Tetragonal CuAlBr4 from first principles

This crystal was modelled from CuAlCl4 (I-4) by replacing Cl by Br.

PBEsol: plane-wave DFT (our DFT code), gave the structure
HSE06: hybrid DFT (our DFT code), relaxed for itself
LDA+U: plane-wave DFT (VASP; U = 4 eV on Cu d), relaxed for itself
PET-MAD-S 1.6: machine-learned potential, relaxed for itself

Computing times, on virtual CPUs of a shared AMD EPYC server
Method | k-points | One run
PBEsol (our DFT code) | 6×6×6 | 20 s on 1 CPU
LDA+U (VASP) | 6×6×6 | not given
r2SCAN (our DFT code) | 6×6×6 | 26 s on 1 CPU
HSE06 (our DFT code) | 3×3×3 | 39 s on 1 CPU
PBEsol0 (VASP) | 3×3×3 | not given
HSE06 (VASP) | 3×3×3 | not given
PBEsol0 (our DFT code) | 3×3×3 | 44 s on 1 CPU
RPA@r2SCAN (VASP) | n/a | not given
PET-MAD-S 1.6 | n/a | under 1 s on 1 CPU
One run is the wall time to compute the 6-atom cell from scratch, at fixed geometry with those k-points, plus any analysis of its bands, orbitals and charges, which differs between methods. Semilocal runs correct the energies, forces and stresses of HSE06 (our DFT code), PBEsol0 (VASP), HSE06 (VASP) and PBEsol0 (our DFT code) for a coarse k-mesh, and a single run's time leaves them out. The RPA's time for a cell covers about twenty starts of its program, on the primitive cell and several k-meshes, which count as one run.

The formation energy's elemental references include the Br2 molecule. The HSE06 k-mesh is coarse, which can put its gap about 0.05 eV off.

data_CuAlBr4
_symmetry_space_group_name_H-M 'I-4'
_symmetry_Int_Tables_number 82
_cell_length_a 5.746
_cell_length_b 5.746
_cell_length_c 10.422
_cell_angle_alpha 90
_cell_angle_beta 90
_cell_angle_gamma 90
loop_
_atom_site_label
_atom_site_fract_x
_atom_site_fract_y
_atom_site_fract_z
Al1 0.5 0 0.25
Br1 0.2622 0.2365 0.3749
Cu1 0 0 0

Al has 4 Br at 2.33 Å; Cu has 4 Br at 2.42 Å.

At 0 K, PBEsol finds no imaginary vibration at the zone centre. The RPA's numerical error is about 5 meV per atom in a crystal with a clear gap and 15 in one without, or at times three times that, so it doesn't resolve smaller differences. In RPA@r2SCAN (VASP), at the PBEsol geometry and so with some strain energy, this crystal's formation energy from the elements is −1.172 eV/atom.

Property | Method and value
Band gap (eV) | PBEsol gives 2.42, HSE06 gives 4.18, LDA+U gives 3.01
Formation energy (eV/atom) | PBEsol gives −0.966, HSE06 gives −1.093, PET-MAD-S 1.6 gives −1.118
Volume per atom (Å³) | PBEsol gives 28.68, HSE06 gives 32.29, LDA+U gives 26.09, PET-MAD-S 1.6 gives 29.51
Mean static permittivity | PBEsol gives 5.0
Bulk modulus (GPa) | PBEsol gives 9, HSE06 gives 6, LDA+U gives 17, PET-MAD-S 1.6 gives 12
Harmonic-mean electron mass (m_e) | PBEsol gives 0.332, HSE06 gives 0.379, LDA+U gives 0.296

In PBEsol the gap is nearly direct; the valence edge is mainly Cu d and Br p.

A sample of this composition has been made, with a cell that fits P-42c (Martin et al., 1998).